Computed properties of Ta2NbMo2C5 (I4/mmm)

The starting structure is that of TaC (Fm-3m), with 2/5 of the Ta replaced by Mo and 1/5 of the Ta replaced by Nb in one ordered arrangement.

Structure relaxed by PBE in the program VASP. Relaxed separately: the machine-learned potential PET-OMat-S.

Computing times, on virtual CPUs of a shared server
Method | k-points | One run
PBE (VASP) | 10×10×10 | 4.3 min on 4 CPUs
PET-OMat-S | n/a | under 1 s on 1 CPU
One run is the wall time to compute the 10-atom cell from scratch, at fixed geometry with those k-points, plus any analysis of its bands, orbitals and charges, which differs between methods.

A machine-learned potential finds that this structure, once disturbed, distorts and gains at least 11 meV per atom. The density of states is a broadened average over interpolated bands, and can be 20% or more from the value at the Fermi level itself. The formation energy's elemental references include diamond-cubic C.

Method | Formation energy (eV/atom) | Volume per atom (Å³) | Bulk modulus (GPa) | Density of states at E_F (states/eV per atom)
PBE | −0.342 | 10.93 | n/a | 0.41
PET-OMat-S | −0.303 | 10.95 | 306 | n/a

It has no band gap in PBE.

At 0 K, PET-OMat-S finds it unstable, with imaginary vibration in a supercell of 40 atoms (down to 181i cm⁻¹).

data_Ta2NbMo2C5
_symmetry_space_group_name_H-M 'I4/mmm'
_symmetry_Int_Tables_number 139
_cell_length_a 3.133
_cell_length_b 3.133
_cell_length_c 22.265
_cell_angle_alpha 90
_cell_angle_beta 90
_cell_angle_gamma 90
loop_
_atom_site_label
_atom_site_fract_x
_atom_site_fract_y
_atom_site_fract_z
C1 0 0 0
C2 0 0 0.4006
C3 0 0 0.2006
Nb1 0 0 0.5
Mo1 0 0 0.0999
Ta1 0 0 0.3024